Relaxed structures: BaScAuS3

Films of BaScAuS3 with (110) faces were cut to different thicknesses. Each has the bulk's composition, and bare surfaces. Indices refer to the conventional cell of the ordered crystal (Cmcm). The in-plane lattice was held at the bulk's, and all atoms relaxed.

The (110) surface of BaScAuS3 (Cmcm), 3.8 Å film, relaxed in PBEsol:
12
Lattice="9.8847 0 0 0 6.9995 0 0 0 16.4741" pbc="T T F"
Au 2.471 6.012 6.564
S 0.208 6.077 6.817
S 4.734 6.077 6.817
Ba 7.414 4.866 7.31
S 7.414 0.876 7.823
Sc 0 1.108 8.237
Sc 4.942 1.108 8.237
S 2.471 1.341 8.651
Ba 2.471 4.35 9.164
S 5.15 3.139 9.657
S 9.677 3.139 9.657
Au 7.414 3.204 9.91

The (110) surface of BaScAuS3 (Cmcm), 3.8 Å film, relaxed in r2SCAN:
12
Lattice="10.0874 0 0 0 7.1103 0 0 0 16.4741" pbc="T T F"
Au 2.522 6.084 6.575
S 0.242 6.183 6.835
S 4.802 6.183 6.835
Ba 7.566 4.972 7.271
S 7.566 0.869 7.845
Sc 0 1.126 8.237
Sc 5.044 1.126 8.237
S 2.522 1.382 8.629
Ba 2.522 4.39 9.203
S 5.286 3.178 9.639
S 9.845 3.178 9.639
Au 7.566 3.278 9.899

The (110) surface of BaScAuS3 (Cmcm), 7.6 Å film, relaxed in PBEsol:
24
Lattice="9.8847 0 0 0 6.9995 0 0 0 20.2528" pbc="T T F"
Au 2.471 6.149 6.621
S 0.182 6.115 6.82
S 4.76 6.115 6.82
Ba 7.414 4.635 7.233
S 2.471 1.912 7.858
S 7.414 0.533 8.198
Sc 0.107 0.932 8.472
Sc 4.835 0.932 8.472
Ba 2.471 4.563 9.246
S 5.375 3.411 9.477
S 9.452 3.411 9.477
Au 2.471 1.151 10.14
Au 7.414 2.174 10.112
S 0.433 6.914 10.776
S 4.509 6.914 10.776
Ba 7.414 5.761 11.007
Sc 5.049 2.393 11.781
Sc 9.778 2.393 11.781
S 2.471 2.792 12.055
S 7.414 1.413 12.395
Ba 2.471 5.689 13.019
S 5.125 4.209 13.433
S 9.702 4.209 13.433
Au 7.414 4.175 13.632

The (110) surface of BaScAuS3 (Cmcm), 7.6 Å film, relaxed in r2SCAN:
24
Lattice="10.0874 0 0 0 7.1103 0 0 0 20.2528" pbc="T T F"
Au 2.522 6.192 6.496
S 0.221 6.219 6.777
S 4.823 6.219 6.777
Ba 7.566 4.774 7.177
S 2.522 1.881 7.82
S 7.566 0.502 8.295
Sc 0.09 0.926 8.455
Sc 4.954 0.926 8.455
Ba 2.522 4.59 9.153
S 5.458 3.405 9.434
S 9.673 3.405 9.434
Au 2.522 0.962 10.042
Au 7.566 2.416 10.211
S 0.415 7.083 10.818
S 4.629 7.083 10.818
Ba 7.566 5.898 11.1
Sc 5.134 2.451 11.798
Sc 9.997 2.451 11.798
S 2.522 2.875 11.958
S 7.566 1.497 12.432
Ba 2.522 5.714 13.076
S 5.265 4.269 13.476
S 9.866 4.269 13.476
Au 7.566 4.296 13.757

The (110) surface of BaScAuS3 (Cmcm), 11.3 Å film, relaxed in PBEsol:
36
Lattice="9.8847 0 0 0 6.9995 0 0 0 24.0316" pbc="T T F"
Au 2.471 6.159 6.462
S 0.187 6.14 6.798
S 4.755 6.14 6.798
Ba 7.414 4.615 7.211
S 2.471 1.852 7.849
S 7.414 0.397 8.313
Sc 0.074 0.953 8.496
Sc 4.868 0.953 8.496
Ba 2.471 4.587 9.062
S 5.333 3.354 9.556
S 9.494 3.354 9.556
Au 2.471 1.028 10.114
Au 7.414 2.229 10.065
S 0.405 6.934 10.78
S 4.538 6.934 10.78
Ba 7.414 5.576 10.989
S 2.471 3.099 11.705
Sc 0 2.217 12.016
Sc 4.942 2.217 12.016
S 7.414 1.334 12.327
Ba 2.471 5.857 13.043
S 5.347 4.499 13.252
S 9.48 4.499 13.252
Au 7.414 3.405 13.917
Au 2.471 2.204 13.967
S 0.39 1.08 14.476
S 4.552 1.08 14.476
Ba 7.414 6.846 14.969
Sc 5.016 3.48 15.535
Sc 9.811 3.48 15.535
S 2.471 4.036 15.718
S 7.414 2.581 16.183
Ba 2.471 6.817 16.821
S 5.13 5.293 17.234
S 9.697 5.293 17.234
Au 7.414 5.273 17.57
